Relaxed structures: PdCuSn8

A uniaxial stress strained PdCuSn8 along [100]. Positive strain is tensile. Indices refer to the conventional cell of the ordered crystal (C222). The atoms and the rest of the lattice relaxed, so that the only stress is the imposed one.

PdCuSn8 (C222), -2.4% uniaxial strain along [100], relaxed in PBE (VASP):
{"group": "C222", "cell": {"a": 6.34, "b": 11.99, "c": 6.498}, "sites": [["Cu", "2c", 0, 0.5, 0.5], ["Pd", "2a", 0, 0, 0], ["Sn", "8l", 0.1726, 0.3728, 0.1799], ["Sn", "8l", 0.1754, 0.1276, 0.6753]]}

PdCuSn8 (C222), -1.2% uniaxial strain along [100], relaxed in PBE (VASP):
{"group": "C222", "cell": {"a": 6.418, "b": 11.895, "c": 6.474}, "sites": [["Cu", "2c", 0, 0.5, 0.5], ["Pd", "2a", 0, 0, 0], ["Sn", "8l", 0.1716, 0.3736, 0.1777], ["Sn", "8l", 0.1745, 0.1271, 0.6732]]}

PdCuSn8 (C222), +1.2% uniaxial strain along [100], relaxed in PBE (VASP):
{"group": "C222", "cell": {"a": 6.574, "b": 11.778, "c": 6.422}, "sites": [["Cu", "2c", 0, 0.5, 0.5], ["Pd", "2a", 0, 0, 0], ["Sn", "8l", 0.1716, 0.3746, 0.1747], ["Sn", "8l", 0.1739, 0.1265, 0.6703]]}

PdCuSn8 (C222), +2.4% uniaxial strain along [100], relaxed in PBE (VASP):
{"group": "C222", "cell": {"a": 6.652, "b": 11.744, "c": 6.391}, "sites": [["Cu", "2c", 0, 0.5, 0.5], ["Pd", "2a", 0, 0, 0], ["Sn", "8l", 0.1719, 0.375, 0.1735], ["Sn", "8l", 0.1738, 0.1263, 0.6691]]}

PdCuSn8 (C222), +2.4% uniaxial strain along [100], other dimensions held, relaxed in PBE (VASP):
{"group": "C222", "cell": {"a": 6.652, "b": 11.831, "c": 6.453}, "sites": [["Cu", "2c", 0, 0.5, 0.5], ["Pd", "2a", 0, 0, 0], ["Sn", "8l", 0.1727, 0.3756, 0.174], ["Sn", "8l", 0.1744, 0.1257, 0.6698]]}
